Relaxed structures: MgCoO2

In MgCoO2, every Co atom was replaced by Fe or Ni. Each began in the structure of MgCoO2, and the atoms and the lattice relaxed within its symmetry.

MgCoO2 (Pmmm), spin-polarized, relaxed in PBEsol (VASP):
{"group": "Pmmm", "cell": {"a": 2.892, "b": 2.988, "c": 4.216}, "sites": [["Co", "1g", 0, 0.5, 0.5], ["Mg", "1b", 0.5, 0, 0], ["O", "1d", 0.5, 0, 0.5], ["O", "1e", 0, 0.5, 0]]}

MgFeO2 (Pmmm), spin-polarized, relaxed in PBEsol (VASP):
{"group": "Pmmm", "cell": {"a": 2.926, "b": 3.049, "c": 4.234}, "sites": [["Fe", "1g", 0, 0.5, 0.5], ["Mg", "1b", 0.5, 0, 0], ["O", "1d", 0.5, 0, 0.5], ["O", "1e", 0, 0.5, 0]]}

MgNiO2 (Pmmm), spin-polarized, relaxed in PBEsol (VASP):
{"group": "Pmmm", "cell": {"a": 2.937, "b": 2.942, "c": 4.148}, "sites": [["Mg", "1e", 0, 0.5, 0], ["Ni", "1d", 0.5, 0, 0.5], ["O", "1b", 0.5, 0, 0], ["O", "1g", 0, 0.5, 0.5]]}
